Relaxed structures: WMo2C3

One point defect at a time was put into WMo2C3: Mo-on-W antisite; B interstitial. The perfect cell has 36 atoms. Its lattice was held, and the atoms relaxed.

WMo2C3 (P-62m), relaxed in r2SCAN+SOC:
{"group": "P-62m", "cell": {"a": 5.041, "c": 2.824}, "sites": [["C", "3g", 0, 0.6688, 0.5], ["Mo", "2c", "1/3", "2/3", 0], ["W", "1a", 0, 0, 0]]}

A neutral Mo-on-W antisite in WMo2C3 (P-62m), 36-atom cell, relaxed in r2SCAN:
{"group": "R3m", "cell": {"a": 8.734, "c": 16.95}, "sites": [["C", "9b", 0.2208, 0.1104, 0.25], ["C", "9b", 0.2208, 0.1104, 0.4166], ["C", "9b", 0.2209, 0.1104, 0.75], ["C", "9b", 0.2209, 0.1105, 0.5834], ["C", "9b", 0.2214, 0.1107, 0.9166], ["C", "9b", 0.2214, 0.1107, 0.0834], ["Mo", "3a", 0, 0, 0], ["Mo", "18c", 0, 0.3334, 0.8333], ["Mo", "18c", 0.0004, 0.3334, 0.6667], ["W", "3a", 0, 0, 0.1665], ["W", "3a", 0, 0, 0.3333], ["W", "3a", 0, 0, 0.5], ["W", "3a", 0, 0, 0.6667], ["W", "3a", 0, 0, 0.8335]]}

A neutral Mo-on-W antisite in WMo2C3 (P-62m), 36-atom cell, relaxed in PBEsol:
{"group": "R3m", "cell": {"a": 8.679, "c": 16.888}, "sites": [["C", "9b", 0.2213, 0.1107, 0.25], ["C", "9b", 0.2213, 0.1107, 0.4166], ["C", "9b", 0.2214, 0.1107, 0.75], ["C", "9b", 0.2214, 0.1107, 0.5834], ["C", "9b", 0.2217, 0.1109, 0.9167], ["C", "9b", 0.2217, 0.1109, 0.0833], ["Mo", "3a", 0, 0, 0], ["Mo", "18c", 0, 0.3334, 0.8333], ["Mo", "18c", 0.0004, 0.3335, 0.6667], ["W", "3a", 0, 0, 0.1665], ["W", "3a", 0, 0, 0.3333], ["W", "3a", 0, 0, 0.5], ["W", "3a", 0, 0, 0.6667], ["W", "3a", 0, 0, 0.8335]]}

A neutral Mo-on-W antisite in WMo2C3 (P-62m), 36-atom cell, relaxed in r2SCAN+SOC:
{"group": "R3m", "cell": {"a": 8.732, "c": 16.946}, "sites": [["C", "9b", 0.2208, 0.1104, 0.25], ["C", "9b", 0.2208, 0.1104, 0.4166], ["C", "9b", 0.2209, 0.1104, 0.75], ["C", "9b", 0.2209, 0.1104, 0.5834], ["C", "9b", 0.2214, 0.1107, 0.9166], ["C", "9b", 0.2214, 0.1107, 0.0834], ["Mo", "3a", 0, 0, 0], ["Mo", "18c", 0.0001, 0.3333, 0.1667], ["Mo", "18c", 0.0004, 0.3334, 0.6667], ["W", "3a", 0, 0, 0.1665], ["W", "3a", 0, 0, 0.3333], ["W", "3a", 0, 0, 0.5], ["W", "3a", 0, 0, 0.6667], ["W", "3a", 0, 0, 0.8335]]}

A neutral B interstitial in WMo2C3 (P-62m), 36-atom cell, relaxed in r2SCAN:
37
Lattice="2.5212 4.3668 5.6499 -5.0424 0 5.6499 2.5212 -4.3668 5.6499" pbc="T T T"
W -0.002 0 0.012
W -0.051 0 2.808
C 0.843 -1.434 4.256
C -1.674 0 4.257
B 1.696 0 4.255
C 0.843 1.434 4.256
Mo 0 -2.91 5.67
Mo -2.521 -1.457 5.664
Mo 2.544 -1.497 5.708
W -0.047 0 5.708
Mo -2.521 1.457 5.664
Mo 2.544 1.497 5.708
Mo 0 2.91 5.67
C 0.832 -1.449 7.092
C -1.675 0 7.084
C 0.832 1.449 7.092
Mo -0.001 -2.911 8.493
Mo -2.496 -1.5 8.458
Mo 2.52 -1.456 8.496
W 0.001 0 8.496
Mo -2.496 1.5 8.458
Mo 2.52 1.456 8.496
Mo -0.001 2.911 8.493
C -1.682 -2.926 9.907
C 0.836 -1.442 9.906
C -1.685 0 9.907
C 3.366 0 9.905
C 0.836 1.442 9.906
C -1.682 2.926 9.907
W 0 0 11.322
C -1.685 -2.926 12.733
C 0.844 -1.431 12.719
C -1.666 0 12.743
C 3.354 0 12.717
C 0.844 1.431 12.719
C -1.685 2.926 12.733
W -0.001 0 14.143

A neutral B interstitial in WMo2C3 (P-62m), 36-atom cell, relaxed in PBEsol:
37
Lattice="2.5055 4.3397 5.6294 -5.011 0 5.6294 2.5055 -4.3397 5.6294" pbc="T T T"
W -0.002 0 0.013
W -0.05 0 2.799
C 0.835 -1.435 4.241
C -1.669 0 4.242
B 1.685 0 4.239
C 0.835 1.435 4.241
Mo 0 -2.892 5.649
Mo -2.506 -1.448 5.644
Mo -2.506 1.448 5.644
Mo 0 2.892 5.649
Mo 2.528 -1.486 5.686
W -0.046 0 5.686
Mo 2.528 1.486 5.686
C 0.828 -1.445 7.066
C -1.67 0 7.059
C 0.828 1.445 7.066
Mo -2.481 -1.488 8.429
Mo -2.481 1.488 8.429
Mo -0.001 -2.892 8.462
Mo 2.505 -1.447 8.465
W 0.001 0 8.465
Mo 2.505 1.447 8.465
Mo -0.001 2.892 8.462
C -1.669 -2.905 9.872
C 0.833 -1.436 9.87
C -1.668 0 9.871
C 3.341 0 9.869
C 0.833 1.436 9.87
C -1.669 2.905 9.872
W 0 0 11.28
C -1.672 -2.905 12.687
C 0.841 -1.425 12.673
C -1.659 0 12.696
C 3.329 0 12.672
C 0.841 1.425 12.673
C -1.672 2.905 12.687
W -0.001 0 14.092

A neutral B interstitial in WMo2C3 (P-62m), 36-atom cell, relaxed in r2SCAN+SOC:
37
Lattice="2.5207 4.366 5.6488 -5.0414 0 5.6488 2.5207 -4.366 5.6488" pbc="T T T"
W -0.002 0 0.012
W -0.05 0 2.807
C 0.843 -1.434 4.256
C -1.673 0 4.256
B 1.695 0 4.254
C 0.843 1.434 4.256
Mo 0 -2.91 5.669
Mo -2.521 -1.456 5.663
Mo 2.544 -1.497 5.707
W -0.047 0 5.707
Mo -2.521 1.456 5.663
Mo 2.544 1.497 5.707
Mo 0 2.91 5.669
C 0.832 -1.449 7.091
C -1.674 0 7.083
C 0.832 1.449 7.091
Mo -0.001 -2.91 8.491
Mo -2.496 -1.499 8.457
Mo 2.52 -1.456 8.494
W 0.001 0 8.494
Mo -2.496 1.499 8.457
Mo 2.52 1.456 8.494
Mo -0.001 2.91 8.491
C -1.682 -2.926 9.905
C 0.835 -1.441 9.904
C -1.685 0 9.905
C 3.366 0 9.903
C 0.835 1.441 9.904
C -1.682 2.926 9.905
W 0 0 11.32
C -1.685 -2.925 12.731
C 0.844 -1.43 12.717
C -1.666 0 12.741
C 3.354 0 12.715
C 0.844 1.43 12.717
C -1.685 2.925 12.731
W -0.001 0 14.14
